Relaxed structures: Pt8GeSi7

The amount of As in Pt8GeSi7 was varied, by putting it in place of one Si atom (site 1 of 5) in cells of 32 and 16 atoms. In each cell the atoms and the lattice relaxed.

As substituting for Si (site 1 of 5) in Pt8GeSi7 (Pm), 7.14% As, relaxed in PBEsol (VASP):
32
Lattice="0 5.9399 -5.6119 0 5.9503 5.6037 7.2953 -0.0052 -5.6078" pbc="T T T"
Si 3.638 6.434 -7.402
Si 5.478 3.477 -6.613
Pt 3.641 4.758 -5.614
Pt 1.871 7.052 -5.63
Pt 5.36 7.059 -5.587
Si 3.66 2.469 -4.593
Si 3.635 8.414 -4.597
Si 1.825 5.431 -3.846
Si 5.462 5.439 -3.79
Si 5.471 11.377 -3.85
Pt 1.836 1.824 -2.766
Pt 5.34 1.866 -2.821
Pt 0 4.127 -2.84
Pt 3.614 4.148 -2.809
Pt 1.955 7.811 -2.825
Pt 5.46 7.769 -2.77
Pt 3.681 10.093 -2.813
Si 3.658 6.44 -1.794
As 0 6.486 -1.814
Si 1.817 3.482 -1.005
Si 5.465 3.475 -1.015
Si 1.831 9.42 -1.019
Pt 0 4.792 0.006
Pt 3.654 4.763 -0.006
Pt 1.935 7.064 0.021
Pt 5.424 7.058 -0.022
Pt 0 10.771 -0.047
Ge 0 2.437 1.022
Ge 0 8.368 0.974
Si 1.833 5.444 1.818
Pt 0 4.164 2.818
Si 0 6.47 3.801

As substituting for Si (site 1 of 5) in Pt8GeSi7 (Pm), 14.3% As, relaxed in PBEsol (VASP):
16
Lattice="0 0.0011 -5.6124 0 -5.948 0.0108 -7.3566 0 0" pbc="T T T"
Pt -5.413 -4.83 -5.59
Pt -1.944 -4.83 -5.59
Pt -3.678 -1.197 -5.599
Si -3.678 -3.474 -4.571
Ge 0 -3.541 -4.606
Si -5.502 -0.516 -3.821
Si -1.854 -0.516 -3.821
Pt -5.391 -4.075 -2.806
Pt -1.966 -4.075 -2.806
Pt -3.678 -1.768 -2.788
Pt 0 -1.811 -2.837
Si -3.678 -5.444 -1.767
As 0 -5.395 -1.801
Si -5.516 -2.468 -1.004
Si -1.841 -2.468 -1.004
Pt 0 -1.167 -0.016
